Relaxed structures: Pd2In

Films of Pd2In with (100) faces were cut to different thicknesses. Each has the bulk's composition, and bare surfaces. The in-plane lattice was held at the bulk's, and all atoms relaxed.

The (100) surface of Pd2In (Pnma), 5.6 Å film, relaxed in r2SCAN (VASP):
12
Lattice="4.2104 0 0 0 8.3252 0 0 0 17.7886" pbc="T T F"
Pd 3.158 6.463 6.759
In 3.158 0.872 6.976
Pd 3.158 3.591 7.126
In 1.053 5.056 7.831
Pd 1.053 7.76 8.075
Pd 1.053 2.202 8.308
Pd 3.158 6.123 9.48
Pd 3.158 0.565 9.713
In 3.158 3.27 9.958
Pd 1.053 4.734 10.663
In 1.053 7.453 10.813
Pd 1.053 1.862 11.03

The (100) surface of Pd2In (Pnma), 5.6 Å film, relaxed in PBEsol (VASP):
12
Lattice="4.1719 0 0 0 8.2645 0 0 0 17.7886" pbc="T T F"
Pd 3.129 6.398 6.782
In 3.129 0.848 6.975
Pd 3.129 3.548 7.137
In 1.043 5.005 7.85
Pd 1.043 7.691 8.088
Pd 1.043 2.166 8.307
Pd 3.129 6.098 9.481
Pd 3.129 0.573 9.7
In 3.129 3.26 9.938
Pd 1.043 4.716 10.652
In 1.043 7.416 10.814
Pd 1.043 1.867 11.007

The (100) surface of Pd2In (Pnma), 8.4 Å film, relaxed in r2SCAN (VASP):
18
Lattice="4.2104 0 0 0 8.3252 0 0 0 20.604" pbc="T T F"
Pd 3.158 6.463 6.691
In 3.158 0.855 7.027
Pd 3.158 3.564 7.125
In 1.053 5.049 7.729
Pd 1.053 7.745 8.075
Pd 1.053 2.174 8.413
Pd 3.158 6.036 9.363
Pd 3.158 0.567 9.79
In 3.158 3.287 9.847
Pd 1.053 4.729 10.813
In 1.053 7.45 10.757
Pd 1.053 1.874 11.241
Pd 3.158 6.337 12.191
Pd 3.158 3.583 12.529
In 3.158 0.887 12.875
Pd 1.053 7.726 13.479
In 1.053 5.018 13.577
Pd 1.053 2.301 13.912

The (100) surface of Pd2In (Pnma), 8.4 Å film, relaxed in PBEsol (VASP):
18
Lattice="4.1719 0 0 0 8.2645 0 0 0 20.604" pbc="T T F"
Pd 3.129 6.401 6.74
In 3.129 0.839 7.039
Pd 3.129 3.529 7.131
In 1.043 4.998 7.785
Pd 1.043 7.68 8.104
Pd 1.043 2.148 8.414
Pd 3.129 6.022 9.39
Pd 3.129 0.581 9.787
In 3.129 3.283 9.833
Pd 1.043 4.713 10.817
In 1.043 7.416 10.771
Pd 1.043 1.89 11.214
Pd 3.129 6.281 12.19
Pd 3.129 3.548 12.5
In 3.129 0.865 12.819
Pd 1.043 7.661 13.473
In 1.043 4.971 13.565
Pd 1.043 2.268 13.864

The (100) surface of Pd2In (Pnma), 11.3 Å film, relaxed in r2SCAN (VASP):
24
Lattice="4.2104 0 0 0 8.3252 0 0 0 23.4194" pbc="T T F"
Pd 3.158 6.538 6.662
In 3.158 0.925 7.024
Pd 3.158 3.623 7.131
In 1.053 5.116 7.692
Pd 1.053 7.808 8.063
Pd 1.053 2.243 8.417
Pd 3.158 6.089 9.333
Pd 3.158 0.624 9.787
In 3.158 3.353 9.865
In 1.053 7.494 10.747
Pd 1.053 4.776 10.833
Pd 1.053 1.945 11.277
Pd 3.158 6.38 12.142
Pd 3.158 3.55 12.586
In 3.158 0.831 12.673
In 1.053 4.972 13.555
Pd 1.053 7.701 13.632
Pd 1.053 2.236 14.086
Pd 3.158 6.082 15.003
Pd 3.158 0.517 15.356
In 3.158 3.21 15.728
Pd 1.053 4.702 16.288
In 1.053 7.4 16.396
Pd 1.053 1.787 16.757

The (100) surface of Pd2In (Pnma), 11.3 Å film, relaxed in PBEsol (VASP):
24
Lattice="4.1719 0 0 0 8.2645 0 0 0 23.4194" pbc="T T F"
Pd 3.129 6.468 6.728
In 3.129 0.902 7.043
Pd 3.129 3.582 7.154
In 1.043 5.056 7.766
Pd 1.043 7.736 8.103
Pd 1.043 2.208 8.433
Pd 3.129 6.059 9.376
Pd 3.129 0.624 9.788
In 3.129 3.333 9.867
Pd 1.043 4.745 10.848
In 1.043 7.446 10.77
Pd 1.043 1.942 11.263
Pd 3.129 6.322 12.157
In 3.129 0.819 12.649
Pd 3.129 3.519 12.571
In 1.043 4.931 13.553
Pd 1.043 7.64 13.631
Pd 1.043 2.205 14.043
Pd 3.129 6.057 14.986
Pd 3.129 0.529 15.317
In 3.129 3.208 15.653
Pd 1.043 4.682 16.265
In 1.043 7.362 16.376
Pd 1.043 1.797 16.692
